W2Cu (P-3m1)

This crystal was modelled from W2Al (P-3m1) by replacing Al by Cu.

Method
We optimised the atoms and lattice with plane-wave r2SCAN in our DFT code, keeping the symmetry. For comparison we relaxed it with the hybrid HSE06 (our DFT code).

Computing times, on virtual CPUs of a shared AMD EPYC server
Method | k-points | One run
r2SCAN (our DFT code) | 11×11×15 | 31 s on 1 CPU
r2SCAN (VASP) | 11×11×15 | not given
r2SCAN+rVV10 (VASP) | 11×11×15 | not given
HSE06 (our DFT code) | 9×9×12 | 48 s on 4 CPUs
HISS+SOC (our DFT code) | 9×9×12 | 60 s on 12 CPUs
One run is the wall time to compute the 3-atom cell from scratch, at fixed geometry with those k-points, plus any analysis of its bands, orbitals and charges, which differs between methods.

The plasma energy is the unscreened one, from the bands' slopes on the Fermi surface, which was sampled on a fine grid of its own, and not on the k-mesh. It is not the plasmon's energy, which is shifted by transitions between bands. Among metals that have been measured, Drude fits to optical data mostly come within 10% of such values for simple and noble metals. They are up to about 40% lower for transition metals and their compounds, and lower still for strongly correlated ones. The mean over directions is a root mean square. Spin-orbit coupling can matter with W: in tests on metals with 5d elements, it lowered the plasma energy by 5% typically and 17% at most. The product ρλ of resistivity and mean free path follows from the Fermi surface alone, which was sampled on a fine grid of its own, and not on the k-mesh. It assumes one mean free path λ for all electrons, and gives neither ρ nor λ by itself. The smaller it is, the less resistivity a thin film's or wire's surfaces add. As a guide to real films it is rough: among metals that have been measured, fits to resistivity against thickness match it for some, and are larger for most, at times tenfold. The mean over directions is a harmonic one, and can be far from the value in any one direction: here the values in the basal plane and along c differ by a factor of up to 1.6. Spin-orbit coupling can matter with W: in tests on W and Pt, it raised ρλ by 10 to 25%. HSE06 tends to make a metal's bands too wide and its moments too large, so a GGA is often nearer to measurement.

Structure
data_W2Cu
_symmetry_space_group_name_H-M 'P-3m1'
_symmetry_Int_Tables_number 164
_cell_length_a 4.434
_cell_length_b 4.434
_cell_length_c 2.596
_cell_angle_alpha 90
_cell_angle_beta 90
_cell_angle_gamma 120
loop_
_atom_site_label
_atom_site_fract_x
_atom_site_fract_y
_atom_site_fract_z
Cu1 0 0 0
W1 0.3333 0.6667 0.3279

Stability
At 0 K, PBEsol in our DFT code finds an imaginary vibration in a supercell of 240 atoms, which may only come from too few k-points, though LDA in the program VASP finds no imaginary vibration at the zone centre. In r2SCAN it is unstable against its elements.

Properties
Property | r2SCAN | HSE06
Formation energy (eV/atom) | 0.339 | 0.402
Volume per atom (Å³) | 14.73 | 14.74
Drude plasma energy (mean over directions), in eV | 5.36 | n/a
Resistivity times mean free path, ρλ (mean over directions), in 10⁻¹⁶ Ω m² | 9.67 | n/a

It has no band gap in r2SCAN, and the states at the Fermi level are mainly W d. It has none in HSE06 or HISS+SOC either.